Crystal record: CaZn4 (I4/mmm)

This crystal was modelled from CaAl4 (I4/mmm) by replacing Al by Zn.

Method
Our DFT code relaxed the cell in r2SCAN, with our DFT code's soft PAW datasets, plane waves to 500 eV, Gaussian smearing of 0.1 eV. A copy was also relaxed with the hybrid HSE06 (our DFT code).

Computing times, on virtual CPUs of a shared AMD EPYC server
Method | k-points | One run
r2SCAN (our DFT code) | 9×9×9 | 34 s on 1 CPU
LAK (VASP) | 9×9×9 | not given
MS1 (VASP) | 9×9×9 | not given
HSE06 (our DFT code) | 7×7×7 | 33 s on 4 CPUs
One run is the wall time to compute the 5-atom cell from scratch, at fixed geometry with those k-points, plus any analysis of its bands, orbitals and charges, which differs between methods.

The plasma energy is the unscreened one, from the bands' slopes on the Fermi surface, which was sampled on a fine grid of its own, and not on the k-mesh. It is not the plasmon's energy, which is shifted by transitions between bands. Among metals that have been measured, Drude fits to optical data mostly come within 10% of such values for simple and noble metals. They are up to about 40% lower for transition metals and their compounds, and lower still for strongly correlated ones. The mean over directions is a root mean square. The product ρλ of resistivity and mean free path follows from the Fermi surface alone, which was sampled on a fine grid of its own, and not on the k-mesh. It assumes one mean free path λ for all electrons, and gives neither ρ nor λ by itself. The smaller it is, the less resistivity a thin film's or wire's surfaces add. As a guide to real films it is rough: among metals that have been measured, fits to resistivity against thickness match it for some, and are larger for most, at times tenfold. The mean over directions is a harmonic one. HSE06 tends to make a metal's bands too wide and its moments too large, so a GGA is often nearer to measurement.

Structure
The crystal is tetragonal, I4/mmm (No. 139), with a = 4.118 Å, c = 10.899 Å. Its sites are Zn 4d (0, 1/2, 1/4), 4e (0, 0, 0.3862); Ca 2a (0, 0, 0).

Properties
Property | Method and value
Formation energy (eV/atom) | r2SCAN gives −0.244, HSE06 gives −0.192
Volume per atom (Å³) | r2SCAN gives 18.48, HSE06 gives 19.54
Drude plasma energy (mean over directions), in eV | r2SCAN gives 7.44
Resistivity times mean free path, ρλ (mean over directions), in 10⁻¹⁶ Ω m² | r2SCAN gives 8.6

It has no band gap in r2SCAN, and the states at the Fermi level are mainly Zn p. It has none in HSE06 either. Local-orbital LDA in the program SIESTA disagrees on the volume per atom, giving 17.02 Å³.

Stability
At 0 K, PBEsol in the program VASP finds no imaginary vibration at the zone centre, though the machine-learned potential PET-MAD-S 1.6 finds a vibration that is very soft or unstable.